Computed properties of Cu2ZnGa2Se4S (Cm)

This crystal was derived from Cu2ZnIn2S5 (Cm) by replacing In by Ga, then replacing 80% of the S by Se in an ordered pattern.

VASP relaxed the cell in r2SCAN, with PBE PAW potentials (S, Cu, Zn, Ga_d, Se), a 500 eV cutoff, Gaussian smearing of 0.02 eV. That geometry also served for the hybrid HSE06 (VASP). A copy was also relaxed with PBEsol (VASP).

Computing times, on virtual CPUs of a shared Intel Xeon server
Method | k-points | One run
r2SCAN (VASP) | 7×5×7 | 3.7 min on 12 CPUs
PBEsol (VASP) | 7×5×7 | 5.4 min on 2 CPUs
HSE06 (VASP) | 4×3×4 | 12 min on 16 CPUs
One run is the wall time to compute the 10-atom cell from scratch, at fixed geometry with those k-points, plus any analysis of its bands, orbitals and charges, which differs between methods.

The formation energy's elemental references include the S8 molecule. Optical values are for the mean permittivity over polarisations, from direct transitions, broadened by 0.1 eV or more, and lack excitons, local fields and phonons. They have a k-mesh of their own (10×8×10), which can leave them a few per cent off. For HSE06 they come from the transitions of r2SCAN, all moved by the difference between the direct gaps, which can jump by a few tenths of an eV where that gap changes its k-point or its bands. The onset of absorption is not the band gap. In tests on known crystals, it was typically 23% too low in PBEsol and 8% too low in r2SCAN, but 9% too high with the hybrid HSE06.

The crystal is monoclinic (Cm). Its primitive cell in POSCAR format:
Cu2ZnGa2Se4S
1.0
0 0 3.8991
0.0052 -5.5848 0
9.8036 2.7916 -1.9495
S Se Cu Zn Ga
1 4 2 1 2
Direct
0.9 0.6443 0.7999
0.7024 0.451 0.4047
0.4963 0.2359 0.9925
0.3024 0.0401 0.6048
0.0972 0.8516 0.1945
0.9918 0.9819 0.9835
0.8071 0.7913 0.6142
0.5956 0.5875 0.1912
0.401 0.4068 0.8019
0.2011 0.1823 0.4023

Band gap (eV): r2SCAN gives 0.32, HSE06 gives 1.07, PBEsol gives 0.00
Formation energy (eV/atom): r2SCAN gives −0.638, PBEsol gives −0.512
Volume per atom (Å³): r2SCAN gives 21.35, PBEsol gives 21.05
Onset of strong absorption (10 per μm), in eV: r2SCAN gives 2.09, HSE06 gives 2.52

In r2SCAN the gap is nearly direct; the valence edge is mainly Cu d and Se p.

Its r2SCAN energy of mixing from Cu2ZnGa2S5 and Cu2ZnGa2Se5 in the Cm structure is +8 meV/atom.